Relaxed structures: GeSiN2O

One point defect at a time was put into GeSiN2O: O vacancy; Si vacancy; Li interstitial. The perfect cell has 30 atoms. Its lattice was held, and the atoms relaxed.

A neutral Si vacancy in GeSiN2O (P21), 30-atom cell, spin-polarized, relaxed in PBEsol (VASP):
29
Lattice="-2.4091 4.987 4.8016 -5.3895 -4.987 0.0075 2.9804 -4.987 4.7942" pbc="T T T"
O -4.766 -3.977 1.148
Si -0.917 1.36 1.585
N -1.171 -1.73 1.659
N -1.266 -4.448 3.104
N -1.157 0.603 3.129
Si -1.48 -6.158 3.215
Si -1.506 -1.097 3.197
O -3.021 -6.428 3.69
O -3.037 -1.482 3.653
N -0.368 -6.838 4.357
N -5.81 -1.852 4.436
N -0.425 -1.812 4.358
Ge -0.609 -3.6 4.598
Ge -5.959 1.373 4.735
Ge -0.719 1.351 4.774
Ge -4.231 -6.109 4.946
Ge 1.225 -6.096 4.891
Ge -4.177 -1.143 4.96
N 0.997 -4.28 5.158
N -4.47 -4.34 5.312
N -4.338 0.663 5.274
O -1.814 -3.984 5.85
O -1.951 0.699 5.863
Si -3.313 -3.651 6.401
N -3.64 -6.916 6.486
N -3.673 -1.973 6.508
N -3.452 -4.445 7.945
Si -3.86 -6.135 8.026
O -0.036 -1.416 8.39

A neutral Li interstitial in GeSiN2O (P21), 30-atom cell, relaxed in PBEsol (VASP):
31
Lattice="-2.4091 4.987 4.8016 -5.3895 -4.987 0.0075 2.9804 -4.987 4.7942" pbc="T T T"
O -4.751 -3.973 1.202
Si -0.907 1.363 1.611
N -1.214 -1.93 1.666
N -1.148 -4.441 3.127
N -1.148 0.569 3.133
Si -1.489 -6.135 3.204
Si -1.507 -1.124 3.175
O -3.142 -1.38 3.421
O -3.044 -6.492 3.587
N -5.82 -1.829 4.403
N -0.512 -1.819 4.423
N -0.482 -6.774 4.501
Ge -0.636 -3.626 4.697
Ge -5.994 1.36 4.717
Ge -0.622 1.368 4.708
Ge -4.225 -6.116 4.877
Ge 1.23 -6.103 4.876
Ge -4.178 -1.137 4.916
N -4.406 -4.32 5.24
N 0.987 -4.307 5.244
N -4.395 0.658 5.247
O -1.804 -4.186 5.98
O -1.787 0.978 5.972
Si -3.331 -3.663 6.414
Si -3.316 1.353 6.408
N -3.526 -6.874 6.469
Li -1.372 -6.126 6.51
N -3.567 -1.954 6.487
Si -3.909 -6.134 8.017
N -3.561 -4.439 7.952
O -0.074 -1.535 8.342
